K3MnF5 (P4/mbm)

The starting structure is that of RbK2PdF5 (P4/mbm), with Pd replaced by Mn, and Rb replaced by K.

VASP relaxed the atoms and the lattice in PBE+U, with PBE PAW potentials (F, K_sv, Mn_pv), a 520 eV cutoff, Gaussian smearing of 0.05 eV, U = 3.9 eV on Mn d and 3×3×4 k-points along the computed cell's own vectors. r2SCAN was run once at that geometry, with no U, from the same starting spins. The spins are collinear and spin–orbit coupling is left out, so no moment has an orbital part. An atom's moment is the part within a sphere round it, so the atoms' moments needn't add up to the cell's. In a test, such moments on V to Ni lay typically 0.2 to 0.4 μB from measured ordered moments. In a test, a search of spin orders like the one below ended with antiparallel spins for three in four known antiferromagnets, and with parallel ones for seven in eight ferromagnets.

Computing times, on virtual CPUs of a shared server
Method | k-points | Work | Runs | Total CPU time
PBE+U (VASP) | 3×3×4 | 1 cell of 18 atoms, relaxed | 3 | 37 min
r2SCAN (VASP) | 3×3×4 | 1 cell of 18 atoms, fixed geometry | 1 | 46 min
A total includes any relaxation, mostly from another method's geometry, and further runs for band edges, spin states, other properties or references, whose cells and meshes can differ.

A machine-learned potential finds that the relaxed structure, once disturbed, distorts and gains about 81 meV per atom or more. The PBE+U formation energy is against the pure elements, each relaxed by the same method but with no U on Mn. It includes the fitted corrections of Wang et al. (2021) that the Materials Project uses: −0.462 eV for each F and −1.668 eV for each Mn. In a test on known compounds, such values lay typically 0.05 eV per atom from measured enthalpies, and over 0.18 in one case of ten. It doesn't show whether the crystal is stable against other compounds.

The crystal is tetragonal, P4/mbm (No. 127), with a = 7.143 Å, c = 6.584 Å. These and the sites are of the conventional cell, and the computed one has 18 atoms.

Element | Site | Position | Spin moment in PBE+U (μB) | Spin moment in r2SCAN (μB)
F | 8k | 0.3553, 0.1447, 0.2104 | 0.03 | 0.04
F | 2b | 0, 0, 1/2 | 0.00 | 0.00
K | 4h | 0.1754, 0.3246, 1/2 | 0.00 | 0.00
K | 2a | 0, 0, 0 | 0.00 | 0.00
Mn | 2d | 0, 1/2, 0 | 4.61 | 4.52

Property | Method and value
Net spin moment of the 18-atom cell | PBE+U gives 10.00 μB, r2SCAN gives 10.00 μB
Formation energy | PBE+U gives −2.857 eV/atom
Volume | PBE+U gives 18.66 Å³ per atom

In PBE+U the state given has parallel spins, and a gap at the computed k-points. Its spins started with sizes of 5 μB on Mn. The crystal was first relaxed from a start with parallel spins, and one other pattern of signs was then tried at that geometry. The first state is the one given. The other had antiparallel spins that cancel, and lay within 1 meV per atom of Mn of it, above or below. So small a difference leaves the true order open. The relaxation kept the symmetry of the atoms and their starting spins. Any distortions of under 0.02 Å were then averaged out.